AuBiS2 (P3m1)

This crystal was built from AuBiSe2 (P3m1; itself made from ZnTe by substitution) by replacing Se by S.

PBEsol: plane-wave DFT (VASP), gave the structure
MACE-MPA-0: machine-learned potential, relaxed for itself

Computing times, on virtual CPUs of a shared server
Method | k-points | One run
PBEsol (VASP) | 10×10×5 | 41 s on 1 CPU
MACE-MPA-0 | n/a | under 1 s on 1 CPU
One run is the wall time to compute the 4-atom cell from scratch, at fixed geometry with those k-points, plus any analysis of its bands, orbitals and charges, which differs between methods.

A machine-learned potential finds that this structure, once disturbed, distorts and gains at least 154 meV per atom. The density of states is a broadened average over interpolated bands, and can be 20% or more from the value at the Fermi level itself. The formation energy's elemental references include the S8 molecule. The Fermi velocity is from interpolated bands, which at times puts it 10 to 20% too low.

The crystal is trigonal (P3m1). Its primitive cell in fractional coordinates:
a, b, c = 4.168, 4.168, 6.923 Å; α, β, γ = 90°, 90°, 120°
S 0.3333 0.6667 0.344
S 0.6667 0.3333 0.9315
Au 0.3333 0.6667 0.9373
Bi 0.6667 0.3333 0.5372

At 0 K, MACE-MPA-0 finds a vibration that is very soft or unstable. In PBEsol it is unstable against its elements.

Property | PBEsol | MACE-MPA-0
Formation energy (eV/atom) | 0.030 | −0.002
Volume per atom (Å³) | 26.03 | 28.74
Density of states at E_F (states/eV per atom) | 0.26 | n/a
Mean Fermi velocity (10⁵ m/s) | 5.3 | n/a

It has no band gap in PBEsol, and the states at the Fermi level are mainly S p, Bi p and Au d.